Relaxed structures: Mg9In2Al

In Mg9In2Al, one Mg atom in 36 (site 1 of 4) was replaced by Ca, Ga or Cd. All runs used one cell of 48 atoms, in which the atoms and the lattice relaxed.

Mg9In2Al (P4/mmm), relaxed in r2SCAN (our DFT code):
{"group": "P4/mmm", "cell": {"a": 4.439, "c": 13.224}, "sites": [["Al", "1c", 0.5, 0.5, 0], ["In", "2h", 0.5, 0.5, 0.3311], ["Mg", "1a", 0, 0, 0], ["Mg", "2e", 0, 0.5, 0.5], ["Mg", "2g", 0, 0, 0.3307], ["Mg", "4i", 0, 0.5, 0.1605]]}

Mg9In2Al (P4/mmm), relaxed in PBEsol (VASP):
{"group": "P4/mmm", "cell": {"a": 4.426, "c": 13.224}, "sites": [["Al", "1c", 0.5, 0.5, 0], ["In", "2h", 0.5, 0.5, 0.3315], ["Mg", "1a", 0, 0, 0], ["Mg", "2e", 0, 0.5, 0.5], ["Mg", "2g", 0, 0, 0.3311], ["Mg", "4i", 0, 0.5, 0.1611]]}

Mg9In2Al (P4/mmm), relaxed in SOGGA (VASP):
{"group": "P4/mmm", "cell": {"a": 4.419, "c": 13.2}, "sites": [["Al", "1c", 0.5, 0.5, 0], ["In", "2h", 0.5, 0.5, 0.3314], ["Mg", "1a", 0, 0, 0], ["Mg", "2e", 0, 0.5, 0.5], ["Mg", "2g", 0, 0, 0.3311], ["Mg", "4i", 0, 0.5, 0.1612]]}

Mg9In2Al (P4/mmm), relaxed in LDA (our DFT code):
{"group": "P4/mmm", "cell": {"a": 4.368, "c": 13.052}, "sites": [["Al", "1c", 0.5, 0.5, 0], ["In", "2h", 0.5, 0.5, 0.3316], ["Mg", "1a", 0, 0, 0], ["Mg", "2e", 0, 0.5, 0.5], ["Mg", "2g", 0, 0, 0.3314], ["Mg", "4i", 0, 0.5, 0.1616]]}

Mg9In2Al (P4/mmm), relaxed in HSE06 (our DFT code):
{"group": "P4/mmm", "cell": {"a": 4.459, "c": 13.304}, "sites": [["Al", "1c", 0.5, 0.5, 0], ["In", "2h", 0.5, 0.5, 0.3312], ["Mg", "1a", 0, 0, 0], ["Mg", "2e", 0, 0.5, 0.5], ["Mg", "2g", 0, 0, 0.3308], ["Mg", "4i", 0, 0.5, 0.1603]]}

Mg9In2Al (P4/mmm), relaxed in HSE12 (our DFT code):
{"group": "P4/mmm", "cell": {"a": 4.456, "c": 13.284}, "sites": [["Al", "1c", 0.5, 0.5, 0], ["In", "2h", 0.5, 0.5, 0.3312], ["Mg", "1a", 0, 0, 0], ["Mg", "2e", 0, 0.5, 0.5], ["Mg", "2g", 0, 0, 0.3308], ["Mg", "4i", 0, 0.5, 0.1603]]}

Ca substituting for Mg (site 1 of 4) in Mg9In2Al (P4/mmm), 1 in 36, relaxed in r2SCAN (our DFT code):
{"group": "I4/mmm", "cell": {"a": 8.918, "c": 26.576}, "sites": [["Al", "8h", 0.2454, 0.2454, 0.5], ["Ca", "2a", 0, 0, 0], ["In", "16m", 0.2477, 0.2477, 0.3333], ["Mg", "2b", 0, 0, 0.5], ["Mg", "4c", 0, 0.5, 0], ["Mg", "4e", 0, 0, 0.1634], ["Mg", "4e", 0, 0, 0.3332], ["Mg", "8g", 0, 0.5, 0.1667], ["Mg", "16n", 0, 0.247, 0.4189], ["Mg", "16n", 0, 0.2489, 0.249], ["Mg", "16n", 0, 0.2576, 0.0832]]}

Ca substituting for Mg (site 1 of 4) in Mg9In2Al (P4/mmm), 1 in 36, relaxed in PBEsol (VASP):
{"group": "I4/mmm", "cell": {"a": 8.889, "c": 26.539}, "sites": [["Al", "8h", 0.2457, 0.2457, 0.5], ["Ca", "2a", 0, 0, 0], ["In", "16m", 0.2479, 0.2479, 0.3332], ["Mg", "2b", 0, 0, 0.5], ["Mg", "4c", 0, 0.5, 0], ["Mg", "4e", 0, 0, 0.1638], ["Mg", "4e", 0, 0, 0.3332], ["Mg", "8g", 0, 0.5, 0.1667], ["Mg", "16n", 0, 0.2473, 0.4187], ["Mg", "16n", 0, 0.2491, 0.2491], ["Mg", "16n", 0, 0.2569, 0.0831]]}

Ca substituting for Mg (site 1 of 4) in Mg9In2Al (P4/mmm), 1 in 36, relaxed in SOGGA (VASP):
{"group": "I4/mmm", "cell": {"a": 8.875, "c": 26.499}, "sites": [["Al", "8h", 0.2457, 0.2457, 0.5], ["Ca", "2a", 0, 0, 0], ["In", "16m", 0.248, 0.248, 0.3332], ["Mg", "2b", 0, 0, 0.5], ["Mg", "4c", 0, 0.5, 0], ["Mg", "4e", 0, 0, 0.1638], ["Mg", "4e", 0, 0, 0.3332], ["Mg", "8g", 0, 0.5, 0.1667], ["Mg", "16n", 0, 0.2473, 0.4186], ["Mg", "16n", 0, 0.2491, 0.2491], ["Mg", "16n", 0, 0.2569, 0.0831]]}

Ca substituting for Mg (site 1 of 4) in Mg9In2Al (P4/mmm), 1 in 36, relaxed in LDA (our DFT code):
{"group": "I4/mmm", "cell": {"a": 8.773, "c": 26.19}, "sites": [["Al", "8h", 0.2459, 0.2459, 0.5], ["Ca", "2a", 0, 0, 0], ["In", "16m", 0.2478, 0.2478, 0.3331], ["Mg", "2b", 0, 0, 0.5], ["Mg", "4c", 0, 0.5, 0], ["Mg", "4e", 0, 0, 0.1638], ["Mg", "4e", 0, 0, 0.333], ["Mg", "8g", 0, 0.5, 0.1668], ["Mg", "16n", 0, 0.2473, 0.4185], ["Mg", "16n", 0, 0.2491, 0.2491], ["Mg", "16n", 0, 0.2566, 0.0832]]}

Ca substituting for Mg (site 1 of 4) in Mg9In2Al (P4/mmm), 1 in 36, relaxed in HSE06 (our DFT code):
{"group": "I4/mmm", "cell": {"a": 8.96, "c": 26.718}, "sites": [["Al", "8h", 0.2451, 0.2451, 0.5], ["Ca", "2a", 0, 0, 0], ["In", "16m", 0.2476, 0.2476, 0.3332], ["Mg", "2b", 0, 0, 0.5], ["Mg", "4c", 0, 0.5, 0], ["Mg", "4e", 0, 0, 0.1634], ["Mg", "4e", 0, 0, 0.3331], ["Mg", "8g", 0, 0.5, 0.1668], ["Mg", "16n", 0, 0.247, 0.419], ["Mg", "16n", 0, 0.2489, 0.2489], ["Mg", "16n", 0, 0.2578, 0.0831]]}

Ca substituting for Mg (site 1 of 4) in Mg9In2Al (P4/mmm), 1 in 36, relaxed in HSE12 (our DFT code):
{"group": "I4/mmm", "cell": {"a": 8.955, "c": 26.683}, "sites": [["Al", "8h", 0.2452, 0.2452, 0.5], ["Ca", "2a", 0, 0, 0], ["In", "16m", 0.2475, 0.2475, 0.3332], ["Mg", "2b", 0, 0, 0.5], ["Mg", "4c", 0, 0.5, 0], ["Mg", "4e", 0, 0, 0.1633], ["Mg", "4e", 0, 0, 0.3331], ["Mg", "8g", 0, 0.5, 0.1668], ["Mg", "16n", 0, 0.2469, 0.419], ["Mg", "16n", 0, 0.2488, 0.2489], ["Mg", "16n", 0, 0.2579, 0.0831]]}

Ga substituting for Mg (site 1 of 4) in Mg9In2Al (P4/mmm), 1 in 36, relaxed in r2SCAN (our DFT code):
{"group": "I4/mmm", "cell": {"a": 8.881, "c": 26.265}, "sites": [["Al", "8h", 0.2478, 0.2478, 0.5], ["Ga", "2a", 0, 0, 0], ["In", "16m", 0.2488, 0.2488, 0.1649], ["Mg", "2b", 0, 0, 0.5], ["Mg", "4c", 0, 0.5, 0], ["Mg", "4e", 0, 0, 0.1656], ["Mg", "4e", 0, 0, 0.335], ["Mg", "8g", 0, 0.5, 0.1645], ["Mg", "16n", 0, 0.2458, 0.0777], ["Mg", "16n", 0, 0.2504, 0.2503], ["Mg", "16n", 0, 0.251, 0.4196]]}

Ga substituting for Mg (site 1 of 4) in Mg9In2Al (P4/mmm), 1 in 36, relaxed in PBEsol (VASP):
{"group": "I4/mmm", "cell": {"a": 8.855, "c": 26.242}, "sites": [["Al", "8h", 0.2481, 0.2481, 0.5], ["Ga", "2a", 0, 0, 0], ["In", "16m", 0.249, 0.249, 0.1651], ["Mg", "2b", 0, 0, 0.5], ["Mg", "4c", 0, 0.5, 0], ["Mg", "4e", 0, 0, 0.1656], ["Mg", "4e", 0, 0, 0.3348], ["Mg", "8g", 0, 0.5, 0.1647], ["Mg", "16n", 0, 0.246, 0.0781], ["Mg", "16n", 0, 0.2503, 0.2502], ["Mg", "16n", 0, 0.2509, 0.4194]]}

Ga substituting for Mg (site 1 of 4) in Mg9In2Al (P4/mmm), 1 in 36, relaxed in SOGGA (VASP):
{"group": "I4/mmm", "cell": {"a": 8.84, "c": 26.201}, "sites": [["Al", "8h", 0.2492, 0.2492, 0.5], ["Ga", "2a", 0, 0, 0], ["In", "16m", 0.2491, 0.2491, 0.1651], ["Mg", "2b", 0, 0, 0.5], ["Mg", "4c", 0, 0.5, 0], ["Mg", "4e", 0, 0, 0.1658], ["Mg", "4e", 0, 0, 0.3349], ["Mg", "8g", 0, 0.5, 0.1647], ["Mg", "16n", 0, 0.246, 0.0784], ["Mg", "16n", 0, 0.2503, 0.2502], ["Mg", "16n", 0, 0.2509, 0.4194]]}

Ga substituting for Mg (site 1 of 4) in Mg9In2Al (P4/mmm), 1 in 36, relaxed in LDA (our DFT code):
{"group": "I4/mmm", "cell": {"a": 8.74, "c": 25.907}, "sites": [["Al", "8h", 0.2483, 0.2483, 0.5], ["Ga", "2a", 0, 0, 0], ["In", "16m", 0.249, 0.249, 0.1652], ["Mg", "2b", 0, 0, 0.5], ["Mg", "4c", 0, 0.5, 0], ["Mg", "4e", 0, 0, 0.1658], ["Mg", "4e", 0, 0, 0.3347], ["Mg", "8g", 0, 0.5, 0.1649], ["Mg", "16n", 0, 0.246, 0.0784], ["Mg", "16n", 0, 0.2503, 0.2502], ["Mg", "16n", 0, 0.2509, 0.4192]]}

Ga substituting for Mg (site 1 of 4) in Mg9In2Al (P4/mmm), 1 in 36, relaxed in HSE06 (our DFT code):
{"group": "I4/mmm", "cell": {"a": 8.919, "c": 26.429}, "sites": [["Al", "8h", 0.2474, 0.2474, 0.5], ["Ga", "2a", 0, 0, 0], ["In", "16m", 0.2489, 0.2489, 0.1649], ["Mg", "2b", 0, 0, 0.5], ["Mg", "4c", 0, 0.5, 0], ["Mg", "4e", 0, 0, 0.1655], ["Mg", "4e", 0, 0, 0.335], ["Mg", "8g", 0, 0.5, 0.1646], ["Mg", "16n", 0, 0.2463, 0.0777], ["Mg", "16n", 0, 0.2503, 0.2502], ["Mg", "16n", 0, 0.2509, 0.4197]]}

Ga substituting for Mg (site 1 of 4) in Mg9In2Al (P4/mmm), 1 in 36, relaxed in HSE12 (our DFT code):
{"group": "I4/mmm", "cell": {"a": 8.912, "c": 26.403}, "sites": [["Al", "8h", 0.2475, 0.2475, 0.5], ["Ga", "2a", 0, 0, 0], ["In", "16m", 0.2489, 0.2489, 0.1649], ["Mg", "2b", 0, 0, 0.5], ["Mg", "4c", 0, 0.5, 0], ["Mg", "4e", 0, 0, 0.1655], ["Mg", "4e", 0, 0, 0.335], ["Mg", "8g", 0, 0.5, 0.1646], ["Mg", "16n", 0, 0.2464, 0.0778], ["Mg", "16n", 0, 0.2503, 0.2502], ["Mg", "16n", 0, 0.2509, 0.4197]]}

Cd substituting for Mg (site 1 of 4) in Mg9In2Al (P4/mmm), 1 in 36, relaxed in r2SCAN (our DFT code):
{"group": "I4/mmm", "cell": {"a": 8.881, "c": 26.379}, "sites": [["Al", "8h", 0.2467, 0.2467, 0.5], ["Cd", "2a", 0, 0, 0], ["In", "16m", 0.249, 0.249, 0.1652], ["Mg", "2b", 0, 0, 0.5], ["Mg", "4c", 0, 0.5, 0], ["Mg", "4e", 0, 0, 0.1658], ["Mg", "4e", 0, 0, 0.3349], ["Mg", "8g", 0, 0.5, 0.165], ["Mg", "16n", 0, 0.2484, 0.079], ["Mg", "16n", 0, 0.2502, 0.2503], ["Mg", "16n", 0, 0.2506, 0.4196]]}

Cd substituting for Mg (site 1 of 4) in Mg9In2Al (P4/mmm), 1 in 36, relaxed in PBEsol (VASP):
{"group": "I4/mmm", "cell": {"a": 8.85, "c": 26.369}, "sites": [["Al", "8h", 0.2473, 0.2473, 0.5], ["Cd", "2a", 0, 0, 0], ["In", "16m", 0.2491, 0.2491, 0.1653], ["Mg", "2b", 0, 0, 0.5], ["Mg", "4c", 0, 0.5, 0], ["Mg", "4e", 0, 0, 0.1659], ["Mg", "4e", 0, 0, 0.3348], ["Mg", "8g", 0, 0.5, 0.1652], ["Mg", "16n", 0, 0.2484, 0.0793], ["Mg", "16n", 0, 0.2502, 0.2502], ["Mg", "16n", 0, 0.2508, 0.4193]]}

Cd substituting for Mg (site 1 of 4) in Mg9In2Al (P4/mmm), 1 in 36, relaxed in SOGGA (VASP):
{"group": "I4/mmm", "cell": {"a": 8.838, "c": 26.326}, "sites": [["Al", "8h", 0.2479, 0.2479, 0.5], ["Cd", "2a", 0, 0, 0], ["In", "16m", 0.2491, 0.2491, 0.1653], ["Mg", "2b", 0, 0, 0.5], ["Mg", "4c", 0, 0.5, 0], ["Mg", "4e", 0, 0, 0.1659], ["Mg", "4e", 0, 0, 0.3348], ["Mg", "8g", 0, 0.5, 0.1652], ["Mg", "16n", 0, 0.2483, 0.0794], ["Mg", "16n", 0, 0.2502, 0.2503], ["Mg", "16n", 0, 0.2508, 0.4193]]}

Cd substituting for Mg (site 1 of 4) in Mg9In2Al (P4/mmm), 1 in 36, relaxed in LDA (our DFT code):
{"group": "I4/mmm", "cell": {"a": 8.737, "c": 26.022}, "sites": [["Al", "8h", 0.2475, 0.2475, 0.5], ["Cd", "2a", 0, 0, 0], ["In", "16m", 0.2491, 0.2491, 0.1653], ["Mg", "2b", 0, 0, 0.5], ["Mg", "4c", 0, 0.5, 0], ["Mg", "4e", 0, 0, 0.1661], ["Mg", "4e", 0, 0, 0.3347], ["Mg", "8g", 0, 0.5, 0.1653], ["Mg", "16n", 0, 0.2482, 0.0794], ["Mg", "16n", 0, 0.2502, 0.2503], ["Mg", "16n", 0, 0.2508, 0.4191]]}

Cd substituting for Mg (site 1 of 4) in Mg9In2Al (P4/mmm), 1 in 36, relaxed in HSE06 (our DFT code):
{"group": "I4/mmm", "cell": {"a": 8.921, "c": 26.542}, "sites": [["Al", "8h", 0.2467, 0.2467, 0.5], ["Cd", "2a", 0, 0, 0], ["In", "16m", 0.2491, 0.2491, 0.1652], ["Mg", "2b", 0, 0, 0.5], ["Mg", "4c", 0, 0.5, 0], ["Mg", "4e", 0, 0, 0.1657], ["Mg", "4e", 0, 0, 0.3349], ["Mg", "8g", 0, 0.5, 0.1651], ["Mg", "16n", 0, 0.249, 0.0791], ["Mg", "16n", 0, 0.2502, 0.2502], ["Mg", "16n", 0, 0.2507, 0.4197]]}

Cd substituting for Mg (site 1 of 4) in Mg9In2Al (P4/mmm), 1 in 36, relaxed in HSE12 (our DFT code):
{"group": "I4/mmm", "cell": {"a": 8.916, "c": 26.503}, "sites": [["Al", "8h", 0.2468, 0.2468, 0.5], ["Cd", "2a", 0, 0, 0], ["In", "16m", 0.2491, 0.2491, 0.1652], ["Mg", "2b", 0, 0, 0.5], ["Mg", "4c", 0, 0.5, 0], ["Mg", "4e", 0, 0, 0.1657], ["Mg", "4e", 0, 0, 0.3349], ["Mg", "8g", 0, 0.5, 0.1651], ["Mg", "16n", 0, 0.2489, 0.0791], ["Mg", "16n", 0, 0.2502, 0.2503], ["Mg", "16n", 0, 0.2506, 0.4197]]}
